Crystal record: Hf4Ir3RhCo4Ga4 (P-43m)

This crystal was built from HfRhCoGa (F-43m) by replacing 75% of the Rh by Ir in an ordered pattern.

How was it computed?
The geometry is from PBEsol (VASP, 450 eV cutoff) under symmetry constraints. Single-point runs followed with r2SCAN (VASP). Values from the machine-learned potential PET-OMat-S follow a separate relaxation.

Computing times, on virtual CPUs of a shared Intel Xeon server
Method | k-points | One run
PBEsol (VASP) | 5×5×5 | not given
r2SCAN (VASP) | 5×5×5 | not given
PET-OMat-S | n/a | under 1 s on 1 CPU
PBEsol+DMFT (w2dynamics) | 6×6×6 | 12 min on 16 CPUs
One run is the wall time to compute the 16-atom cell from scratch, at fixed geometry with those k-points, plus any analysis of its bands, orbitals and charges, which differs between methods. DMFT's k-points and times are for primitive cells, which can have fewer atoms, and one run covers its bands and all the iterations of its loop.

The density of states is a broadened average over interpolated bands, and can be 20% or more from the value at the Fermi level itself. Bulk Hf4Ir3RhCo4Ga4 was computed with parallel spins. At its relaxed geometry under PBEsol, one antiparallel start ends within 15 meV per magnetic atom, so the true order is left open.

Where are the atoms?
data_Hf4Ir3RhCo4Ga4
_symmetry_space_group_name_H-M 'P-43m'
_symmetry_Int_Tables_number 215
_cell_length_a 6.13
_cell_length_b 6.13
_cell_length_c 6.13
_cell_angle_alpha 90
_cell_angle_beta 90
_cell_angle_gamma 90
loop_
_atom_site_label
_atom_site_fract_x
_atom_site_fract_y
_atom_site_fract_z
Co1 0 0.5 0.5
Co2 0 0 0
Ga1 0.2508 0.2508 0.7492
Ir1 0 0 0.5
Rh1 0.5 0.5 0.5
Hf1 0.251 0.251 0.251

What does the calculation predict?
Property | PBEsol | PET-OMat-S | r2SCAN
Formation energy (eV/atom) | −0.661 | −0.646 | n/a
Spin moment per atom (μB) | 0.23 | n/a | 0.25
Volume per atom (Å³) | 14.40 | 14.97 | n/a
Bulk modulus (GPa) | n/a | 183 | n/a
Density of states within 0.4 eV of E_F (states/eV per atom) | 0.48 | n/a | 0.26

It has no band gap in PBEsol. Dynamical mean-field theory (PBEsol+DMFT in w2dynamics; U = 7.3 eV and J = 0.88 eV on Co d; U = 4.5 eV and J = 0.67 eV on Rh d) describes the paramagnet at 600 K. Such results depend on U and J. The paramagnet is a metal whose quasiparticles are damped, so its mass enhancement is rough. It has a mass enhancement of 2.1 and unscreened d moments of up to 0.7 μB.

What is known of its stability?
At 0 K, PET-OMat-S finds no imaginary vibration at the zone centre.